Relaxed structures: Nb6C5

In Nb6C5, one Nb atom in 18 (site 1 of 2) was replaced by Na or In. All runs used one cell of 33 atoms, in which the atoms and the lattice relaxed.

Na substituting for Nb (site 1 of 2) in Nb6C5 (C2/m), 1 in 18, relaxed in r2SCAN:
33
Lattice="-0.9331 -4.7435 -5.1891 -0.9331 4.7435 -5.1891 7.3116 0 -5.162" pbc="T T T"
Na 5.548 0 -11.696
Nb 5.507 -3.051 -11.618
Nb 5.507 3.051 -11.618
C 3.626 -3.14 -10.364
C 0.886 -1.576 -10.367
C 3.575 0 -10.355
C 0.886 1.576 -10.367
C 3.626 3.14 -10.364
Nb 1.751 -3.048 -9.083
Nb 4.459 -1.614 -9.115
Nb 1.844 0 -9.116
Nb 4.459 1.614 -9.115
Nb 1.751 3.048 -9.083
C -0.03 -3.162 -7.768
C 5.444 -3.107 -7.813
C 2.724 -1.57 -7.774
C 2.724 1.57 -7.774
C 5.444 3.107 -7.813
C -0.03 3.162 -7.768
Nb 3.717 -3.1 -6.47
Nb 3.717 3.1 -6.47
Nb 0.972 -1.713 -6.433
Nb 3.526 0 -6.387
Nb 0.972 1.713 -6.433
C 1.812 0 -5.177
C 7.292 0 -5.155
C -0.89 -1.634 -5.15
C -0.89 1.634 -5.15
Nb 0.098 0 -3.958
Nb -0.095 -3.077 -3.871
Nb 5.58 0 -3.94
Nb -0.095 3.077 -3.871
Nb 1.706 0 -1.205

Na substituting for Nb (site 1 of 2) in Nb6C5 (C2/m), 1 in 18, relaxed in PBEsol:
33
Lattice="-0.9264 -4.7085 -5.1512 -0.9264 4.7085 -5.1512 7.2538 0 -5.1233" pbc="T T T"
Na 5.512 0 -11.619
Nb 5.458 -3.037 -11.535
Nb -0.151 0 -11.503
Nb 5.458 3.037 -11.535
C 3.596 -3.12 -10.287
C 0.877 -1.562 -10.289
C 3.552 0 -10.284
C 0.877 1.562 -10.289
C 3.596 3.12 -10.287
Nb 1.739 -3.032 -9.016
Nb 4.432 -1.603 -9.046
Nb 1.834 0 -9.047
Nb 4.432 1.603 -9.046
Nb 1.739 3.032 -9.016
C 5.4 -3.09 -7.753
C 5.4 3.09 -7.753
C -0.029 -3.139 -7.711
C 2.7 -1.557 -7.716
C 2.7 1.557 -7.716
C -0.029 3.139 -7.711
Nb 3.678 -3.076 -6.42
Nb 0.957 -1.692 -6.384
Nb 0.957 1.692 -6.384
Nb 3.678 3.076 -6.42
Nb 3.506 0 -6.346
C -0.889 -1.616 -5.114
C 1.797 0 -5.136
C 7.236 0 -5.116
C -0.889 1.616 -5.114
Nb 0.089 0 -3.919
Nb 5.529 0 -3.908
Nb -0.088 -3.058 -3.848
Nb -0.088 3.058 -3.848

Na substituting for Nb (site 1 of 2) in Nb6C5 (C2/m), 1 in 18, relaxed in HSE06:
33
Lattice="-0.9275 -4.7148 -5.1574 -0.9275 4.7148 -5.1574 7.2672 0 -5.1304" pbc="T T T"
Na 5.519 0 -11.627
Nb 5.474 -3.033 -11.546
Nb 5.474 3.033 -11.546
C 3.603 -3.121 -10.3
C 0.88 -1.566 -10.303
C 3.56 0 -10.293
C 0.88 1.566 -10.303
C 3.603 3.121 -10.3
Nb 4.428 -1.606 -9.059
Nb 1.836 0 -9.062
Nb 4.428 1.606 -9.059
Nb 1.739 -3.027 -9.028
Nb 1.739 3.027 -9.028
C 5.412 -3.089 -7.764
C 5.412 3.089 -7.764
C -0.03 -3.142 -7.721
C 2.707 -1.561 -7.727
C 2.707 1.561 -7.727
C -0.03 3.142 -7.721
Nb 3.692 -3.079 -6.429
Nb 0.967 -1.704 -6.395
Nb 0.967 1.704 -6.395
Nb 3.692 3.079 -6.429
Nb 3.503 0 -6.347
C -0.886 -1.623 -5.118
C 1.803 0 -5.144
C 7.247 0 -5.125
C -0.886 1.623 -5.118
Nb 0.101 0 -3.932
Nb 5.549 0 -3.918
Nb -0.095 -3.057 -3.849
Nb -0.095 3.057 -3.849
Nb 1.694 0 -1.197

In substituting for Nb (site 1 of 2) in Nb6C5 (C2/m), 1 in 18, relaxed in r2SCAN:
33
Lattice="-0.9313 -4.7549 -5.1888 -0.9313 4.7549 -5.1888 7.3161 0 -5.1651" pbc="T T T"
In 5.743 0 -11.824
Nb 5.5 -3.084 -11.611
Nb 5.5 3.084 -11.611
C 3.622 -3.154 -10.362
C 0.886 -1.569 -10.355
C 3.612 0 -10.368
C 0.886 1.569 -10.355
C 3.622 3.154 -10.362
C 6.389 -1.625 -10.298
C 6.389 1.625 -10.298
Nb 1.753 -3.061 -9.085
Nb 4.465 -1.647 -9.098
Nb 1.877 0 -9.14
Nb 4.465 1.647 -9.098
Nb 1.753 3.061 -9.085
C -0.026 -3.179 -7.764
C 5.428 -3.137 -7.798
C 2.719 -1.564 -7.776
C 2.719 1.564 -7.776
C 5.428 3.137 -7.798
C -0.026 3.179 -7.764
Nb 3.693 -3.086 -6.46
Nb 3.693 3.086 -6.46
Nb 0.967 -1.711 -6.439
Nb 3.53 0 -6.381
Nb 0.967 1.711 -6.439
C 1.816 0 -5.166
C 7.295 0 -5.16
Nb 5.551 0 -3.966
Nb -0.075 -3.084 -3.891
Nb 0.109 0 -3.925
Nb -0.075 3.084 -3.891
Nb 1.712 0 -1.207

In substituting for Nb (site 1 of 2) in Nb6C5 (C2/m), 1 in 18, relaxed in PBEsol:
33
Lattice="-0.9255 -4.7199 -5.1508 -0.9255 4.7199 -5.1508 7.2604 0 -5.1255" pbc="T T T"
In 5.695 0 -11.74
Nb 5.453 -3.067 -11.526
Nb -0.145 0 -11.504
Nb 5.453 3.067 -11.526
C 3.592 -3.134 -10.285
C 0.878 -1.556 -10.279
C 3.588 0 -10.298
C 0.878 1.556 -10.279
C 3.592 3.134 -10.285
C 6.339 -1.609 -10.222
C 6.339 1.609 -10.222
Nb 1.861 0 -9.067
Nb 1.74 -3.043 -9.018
Nb 4.436 -1.632 -9.03
Nb 4.436 1.632 -9.03
Nb 1.74 3.043 -9.018
C -0.028 -3.153 -7.706
C 5.386 -3.115 -7.739
C 2.696 -1.552 -7.717
C 2.696 1.552 -7.717
C 5.386 3.115 -7.739
C -0.028 3.153 -7.706
Nb 3.658 -3.065 -6.411
Nb 0.954 -1.691 -6.388
Nb 0.954 1.691 -6.388
Nb 3.658 3.065 -6.411
Nb 3.509 0 -6.339
C 1.801 0 -5.126
C 7.242 0 -5.118
Nb -0.071 -3.066 -3.865
Nb 0.098 0 -3.89
Nb 5.504 0 -3.93
Nb -0.071 3.066 -3.865

In substituting for Nb (site 1 of 2) in Nb6C5 (C2/m), 1 in 18, relaxed in HSE06:
33
Lattice="-0.926 -4.7261 -5.1567 -0.926 4.7261 -5.1567 7.2719 0 -5.1327" pbc="T T T"
In 5.689 0 -11.739
Nb 5.468 -3.064 -11.537
Nb 5.468 3.064 -11.537
C 3.598 -3.135 -10.297
C 0.881 -1.559 -10.292
C 3.59 0 -10.303
C 0.881 1.559 -10.292
C 3.598 3.135 -10.297
C 6.353 -1.616 -10.235
C 6.353 1.616 -10.235
Nb 1.866 0 -9.083
Nb 1.742 -3.04 -9.029
Nb 4.435 -1.64 -9.041
Nb 4.435 1.64 -9.041
Nb 1.742 3.04 -9.029
C 5.398 -3.118 -7.751
C 5.398 3.118 -7.751
C -0.026 -3.159 -7.716
C 2.702 -1.553 -7.729
C 2.702 1.553 -7.729
C -0.026 3.159 -7.716
Nb 3.668 -3.064 -6.42
Nb 0.963 -1.701 -6.4
Nb 0.963 1.701 -6.4
Nb 3.668 3.064 -6.42
Nb 3.509 0 -6.339
C 1.807 0 -5.133
C 7.252 0 -5.129
Nb -0.073 -3.065 -3.869
Nb 0.11 0 -3.901
Nb 5.521 0 -3.943
Nb -0.073 3.065 -3.869
Nb 1.701 0 -1.201
